Tetragonal Fe2PtNiN from first principles

The starting structure is a calculated one from the Alexandria database (agm001617639).

We optimised the atoms and lattice with plane-wave PBEsol in VASP, keeping the symmetry. We then ran the hybrid HSE06 (our DFT code) on the result.

Computing times, on virtual CPUs of a shared AMD EPYC server
Method | k-points | One run
PBEsol (VASP) | 11×11×11 | not given
v2-sregTM (VASP) | 11×11×11 | not given
r2SCAN (our DFT code) | 11×11×11 | 38 s on 1 CPU
HSE06 (our DFT code) | 9×9×9 | 46 s on 8 CPUs
One run is the wall time to compute the 5-atom cell from scratch, at fixed geometry with those k-points, plus any analysis of its bands, orbitals and charges, which differs between methods.

The anisotropy is the energy with the spins across an axis, as a mean over such directions, less that with them along it. Here that axis is the crystal's main axis of symmetry. It is the spin-orbit part alone, with no dipolar or shape energy, for a perfectly ordered crystal at 0 K, from the magnetic force theorem on a finer k-mesh than the one listed (in the first method, 17×17×17). In tests on 17 metals, PBEsol gave the measured sign for 16, but came within a factor of two for only 10. HSE06 tends to make a metal's bands too wide and its moments too large, so a GGA is often nearer to measurement. Bulk Fe2PtNiN was computed with parallel spins. At its relaxed geometry under PBEsol, the lower of two antiparallel starts ends about 75 meV per magnetic atom higher, and no other order was tried.

The crystal is tetragonal (P4/mmm). Its primitive cell in JSON:
{"lattice_angstrom": [[3.7946, 0.0, 0.0], [0.0, 3.7946, 0.0], [0.0, 0.0, 3.7833]], "species": ["N", "Fe", "Fe", "Ni", "Pt"], "fractional": [[0.0, 0.0, 0.5], [0.0, 0.5, 0.5], [0.5, 0.0, 0.5], [0.0, 0.0, 0.0], [0.5, 0.5, 0.0]]}

Method | Formation energy (eV/atom) | Spin moment per atom (μB) | Volume per atom (Å³) | Magnetocrystalline anisotropy (positive for an easy axis), in meV/atom
PBEsol | −0.203 | 1.21 | 10.90 | 0.270
HSE06 | n/a | 1.29 | n/a | n/a

It has no band gap in PBEsol, and the states at the Fermi level are mainly Fe d. It has none in HSE06 either.

At 0 K, PBEsol finds no imaginary vibration at the zone centre.